Relaxed structures: ReSSe

In ReSSe, every Re atom was replaced by Nb, Mo or W. Each began in the structure of ReSSe, and the atoms and the lattice relaxed within its symmetry.

NbSSe (R3m), held on the lattice of ReSSe, relaxed in PBE+D3(BJ) (VASP):
{"group": "R3m", "cell": {"a": 3.133, "c": 18.919}, "sites": [["Nb", "3a", 0, 0, 0.9961], ["S", "3a", 0, 0, 0.2443], ["Se", "3a", 0, 0, 0.4256]]}
